Relaxed structures: In2GaAlAs4

In In2GaAlAs4, one Al atom in 4 was replaced by Si, Ge or Sn. All runs used one cell of 32 atoms, in which the atoms and the lattice relaxed.

In2GaAlAs4 (R3m), relaxed in r2SCAN (VASP):
{"group": "R3m", "cell": {"a": 4.163, "c": 40.931}, "sites": [["Al", "3a", 0, 0, 0.5023], ["As", "3a", 0, 0, 0.1872], ["As", "3a", 0, 0, 0.4426], ["As", "3a", 0, 0, 0.6879], ["As", "3a", 0, 0, 0.9329], ["Ga", "3a", 0, 0, 0.2475], ["In", "3a", 0, 0, 0.7521], ["In", "3a", 0, 0, 0.9975]]}

In2GaAlAs4 (R3m), relaxed in PBEsol (GPAW):
{"group": "R3m", "cell": {"a": 4.159, "c": 40.838}, "sites": [["Al", "3a", 0, 0, 0.5023], ["As", "3a", 0, 0, 0.1871], ["As", "3a", 0, 0, 0.4422], ["As", "3a", 0, 0, 0.6879], ["As", "3a", 0, 0, 0.9332], ["Ga", "3a", 0, 0, 0.2478], ["In", "3a", 0, 0, 0.7519], ["In", "3a", 0, 0, 0.9976]]}

Si substituting for Al in In2GaAlAs4 (R3m), 1 in 4, relaxed in r2SCAN (VASP):
{"group": "R3m", "cell": {"a": 8.352, "c": 40.861}, "sites": [["Al", "9b", 0.0023, 0.5011, 0.498], ["As", "3a", 0, 0, 0.068], ["As", "3a", 0, 0, 0.3125], ["As", "3a", 0, 0, 0.5557], ["As", "3a", 0, 0, 0.8128], ["As", "9b", 0.0004, 0.5002, 0.312], ["As", "9b", 0.1667, 0.3335, 0.4006], ["As", "9b", 0.1673, 0.3345, 0.8909], ["As", "9b", 0.168, 0.336, 0.1464], ["Ga", "3a", 0, 0, 0.7521], ["Ga", "9b", 0.1677, 0.3355, 0.0854], ["In", "3a", 0, 0, 0.0028], ["In", "3a", 0, 0, 0.2485], ["In", "9b", 0.167, 0.3339, 0.3359], ["In", "9b", 0.1672, 0.3343, 0.581], ["Si", "3a", 0, 0, 0.4973]]}

Si substituting for Al in In2GaAlAs4 (R3m), 1 in 4, relaxed in PBEsol (GPAW):
{"group": "R3m", "cell": {"a": 8.338, "c": 40.758}, "sites": [["Al", "9b", 0.1678, 0.3357, 0.3353], ["As", "3a", 0, 0, 0.1874], ["As", "3a", 0, 0, 0.4321], ["As", "3a", 0, 0, 0.6872], ["As", "3a", 0, 0, 0.9437], ["As", "9b", 0.0004, 0.5002, 0.4332], ["As", "9b", 0.0015, 0.5007, 0.9421], ["As", "9b", 0.0042, 0.5021, 0.6869], ["As", "9b", 0.1667, 0.3334, 0.5214], ["Ga", "3a", 0, 0, 0.7481], ["Ga", "9b", 0.0026, 0.5013, 0.7482], ["In", "3a", 0, 0, 0.2513], ["In", "3a", 0, 0, 0.4971], ["In", "9b", 0.0009, 0.5004, 0.4976], ["In", "9b", 0.0013, 0.5007, 0.2522], ["Si", "3a", 0, 0, 0.0023]]}

Ge substituting for Al in In2GaAlAs4 (R3m), 1 in 4, relaxed in r2SCAN (VASP):
{"group": "R3m", "cell": {"a": 8.373, "c": 40.891}, "sites": [["Al", "9b", 0.0017, 0.5009, 0.998], ["As", "3a", 0, 0, 0.0575], ["As", "3a", 0, 0, 0.3128], ["As", "3a", 0, 0, 0.5672], ["As", "3a", 0, 0, 0.8124], ["As", "9b", 0.0006, 0.5003, 0.8122], ["As", "9b", 0.0081, 0.5041, 0.3125], ["As", "9b", 0.1667, 0.3334, 0.9007], ["As", "9b", 0.167, 0.3341, 0.391], ["Ga", "3a", 0, 0, 0.2521], ["Ga", "9b", 0.1667, 0.3334, 0.5852], ["Ge", "3a", 0, 0, 0.9968], ["In", "3a", 0, 0, 0.5024], ["In", "3a", 0, 0, 0.7482], ["In", "9b", 0.1668, 0.3335, 0.836], ["In", "9b", 0.1674, 0.3348, 0.0812]]}

Ge substituting for Al in In2GaAlAs4 (R3m), 1 in 4, relaxed in PBEsol (GPAW):
{"group": "R3m", "cell": {"a": 8.357, "c": 40.771}, "sites": [["Al", "9b", 0.0017, 0.5008, 0.998], ["As", "3a", 0, 0, 0.0579], ["As", "3a", 0, 0, 0.3129], ["As", "3a", 0, 0, 0.567], ["As", "3a", 0, 0, 0.8126], ["As", "9b", 0.0005, 0.5003, 0.8122], ["As", "9b", 0.0067, 0.5033, 0.3126], ["As", "9b", 0.1668, 0.3336, 0.9004], ["As", "9b", 0.1672, 0.3344, 0.3914], ["Ga", "3a", 0, 0, 0.2519], ["Ga", "9b", 0.1668, 0.3335, 0.5849], ["Ge", "3a", 0, 0, 0.997], ["In", "3a", 0, 0, 0.5023], ["In", "3a", 0, 0, 0.7485], ["In", "9b", 0.1669, 0.3337, 0.8358], ["In", "9b", 0.1674, 0.3348, 0.0814]]}

Sn substituting for Al in In2GaAlAs4 (R3m), 1 in 4, relaxed in r2SCAN (VASP):
{"group": "R3m", "cell": {"a": 8.404, "c": 41.113}, "sites": [["Al", "9b", 0.1678, 0.3356, 0.8353], ["As", "3a", 0, 0, 0.1874], ["As", "3a", 0, 0, 0.4389], ["As", "3a", 0, 0, 0.6877], ["As", "3a", 0, 0, 0.9336], ["As", "9b", 0.0002, 0.5001, 0.6873], ["As", "9b", 0.0003, 0.5002, 0.9328], ["As", "9b", 0.0006, 0.5003, 0.4424], ["As", "9b", 0.1769, 0.3539, 0.522], ["Ga", "3a", 0, 0, 0.248], ["Ga", "9b", 0.1676, 0.3351, 0.5824], ["In", "3a", 0, 0, 0.7518], ["In", "3a", 0, 0, 0.9976], ["In", "9b", 0.0051, 0.5026, 0.7512], ["In", "9b", 0.1668, 0.3336, 0.3307], ["Sn", "3a", 0, 0, 0.5029]]}

Sn substituting for Al in In2GaAlAs4 (R3m), 1 in 4, relaxed in PBEsol (GPAW):
{"group": "R3m", "cell": {"a": 8.387, "c": 41.014}, "sites": [["Al", "9b", 0.1682, 0.3363, 0.3351], ["As", "3a", 0, 0, 0.1876], ["As", "3a", 0, 0, 0.4339], ["As", "3a", 0, 0, 0.6874], ["As", "3a", 0, 0, 0.9386], ["As", "9b", 0.0001, 0.5, 0.1874], ["As", "9b", 0.0004, 0.5002, 0.4331], ["As", "9b", 0.0009, 0.5004, 0.942], ["As", "9b", 0.1763, 0.3526, 0.0219], ["Ga", "3a", 0, 0, 0.7483], ["Ga", "9b", 0.1674, 0.3347, 0.0827], ["In", "3a", 0, 0, 0.2515], ["In", "3a", 0, 0, 0.4977], ["In", "9b", 0.0052, 0.5026, 0.2511], ["In", "9b", 0.1668, 0.3335, 0.8309], ["Sn", "3a", 0, 0, 0.0026]]}
